Relaxed structures: V2MoO8

In a sheet of V2MoO8, one V atom in 6 (site 2 of 2) was replaced by Ti, Sn or Hf. All runs used one cell of 33 atoms, in which the atoms and the in-plane lattice relaxed.

A sheet of V2MoO8, relaxed in PBE:
33
Lattice="8.1018 7.134 0 -10.1795 3.5933 0 0 0 17.2489" pbc="T T F"
O 3.222 4.334 6.411
O -6.265 4.351 6.411
O 2.529 7.91 6.411
V 3.26 4.341 7.988
V -6.227 4.359 7.988
V 2.567 7.917 7.988
O -5.54 2.637 8.457
O -6.233 6.213 8.457
O 3.254 6.195 8.457
O 0.126 1.879 8.593
O -7.877 4.039 8.584
O 1.61 4.022 8.584
O -0.566 5.455 8.593
O 0.918 7.598 8.584
O -1.259 9.031 8.593
O -2.034 3.316 8.724
O -4.393 4.714 8.672
O 5.093 4.696 8.672
O -2.726 6.892 8.724
O 6.761 6.874 8.724
O 4.401 8.272 8.672
Mo -9.677 3.691 9.121
Mo -0.19 3.673 9.121
Mo -0.883 7.249 9.121
V -3.723 2.989 9.186
V 5.072 6.547 9.186
V -4.415 6.565 9.186
O -3.78 2.978 10.76
O -9.616 3.703 10.795
O -0.129 3.685 10.795
O 5.014 6.536 10.76
O -4.473 6.553 10.76
O -0.821 7.261 10.795

Ti substituting for V (site 2 of 2) in a sheet of V2MoO8, 1 in 6, spin-polarized, relaxed in PBE:
33
Lattice="7.9804 7.1949 0 -10.0832 3.6878 0 0 0 17.2489" pbc="T T F"
O -5.734 4.58 6.17
O 3.069 4.494 6.474
O 2.4 7.979 6.476
Ti -6.108 4.515 7.807
O -7.996 4.125 7.97
V 3.173 4.461 8.047
V 2.486 8.046 8.049
O -5.526 2.697 8.44
O -6.245 6.415 8.431
O 3.195 6.32 8.533
O 6.676 6.975 8.497
O 0.064 1.906 8.584
O -1.317 9.01 8.556
O 1.539 4.153 8.719
O 5.02 4.802 8.703
O -0.636 5.465 8.725
O 0.861 7.673 8.723
O 4.325 8.409 8.705
O -2.088 3.423 8.797
O -4.396 4.844 8.8
O -2.785 6.981 8.778
Mo -9.501 3.611 8.876
V 5.041 6.68 9.148
V -3.768 3.062 9.244
Mo -0.198 3.56 9.215
V -4.486 6.738 9.237
Mo -0.908 7.198 9.215
O -9.214 3.739 10.527
O 5.135 6.696 10.721
O -3.857 3.01 10.817
O -4.58 6.754 10.811
O -0.136 3.459 10.888
O -0.892 7.257 10.89

Sn substituting for V (site 2 of 2) in a sheet of V2MoO8, 1 in 6, spin-polarized, relaxed in PBE:
33
Lattice="8.0812 7.2081 0 -10.188 3.6697 0 0 0 17.2489" pbc="T T F"
O -6.303 4.422 5.78
O 3.204 4.571 6.393
O 2.572 7.834 6.393
Sn -6.22 4.438 7.772
V 3.241 4.461 7.968
V 2.566 7.949 7.968
O -5.477 2.607 8.289
O -6.215 6.414 8.289
O 1.587 4.074 8.53
O 0.887 7.691 8.53
O -8.009 4.092 8.583
O -0.607 5.525 8.62
O 3.222 6.267 8.559
O -4.425 4.786 8.726
O 5.072 4.779 8.713
O 6.747 6.95 8.746
O 4.382 8.338 8.713
O 0.063 1.932 8.804
O -2.06 3.387 8.784
O -2.753 6.967 8.784
O -1.327 9.108 8.804
V -3.718 3.008 9.193
Mo -0.178 3.749 9.173
Mo -9.703 3.764 9.226
V 5.06 6.623 9.242
V -4.432 6.699 9.193
Mo -0.872 7.333 9.173
O -3.838 2.983 10.764
O -0.074 3.857 10.84
O 5.033 6.618 10.817
O -4.553 6.677 10.764
O -0.736 7.272 10.84
O -9.614 3.781 10.899

Hf substituting for V (site 2 of 2) in a sheet of V2MoO8, 1 in 6, spin-polarized, relaxed in PBE:
33
Lattice="8.0177 7.2286 0 -10.1248 3.699 0 0 0 17.2489" pbc="T T F"
O -5.734 4.603 5.765
O 3.034 4.624 6.529
O 2.43 7.911 6.522
Hf -6.171 4.527 7.664
O -8.122 4.121 7.834
V 3.165 4.52 8.099
V 2.493 8.045 8.094
O -5.526 2.693 8.371
O -6.248 6.47 8.353
O 6.683 7.011 8.512
O 0.066 1.924 8.589
O -1.32 9.046 8.574
O -4.403 4.867 8.713
O 3.197 6.352 8.652
Mo -9.593 3.592 8.85
O 1.56 4.157 8.778
O 5.024 4.834 8.754
O 0.862 7.73 8.75
O 4.331 8.438 8.758
O -2.084 3.429 8.887
O -0.616 5.492 8.881
O -2.782 7.033 8.876
V -3.771 3.09 9.245
V 5.05 6.711 9.205
V -4.484 6.761 9.236
Mo -0.183 3.545 9.276
Mo -0.896 7.226 9.287
O -9.256 3.765 10.487
O -3.942 3.078 10.811
O -4.648 6.706 10.801
O 5.185 6.733 10.773
O -0.095 3.378 10.943
O -0.862 7.353 10.958
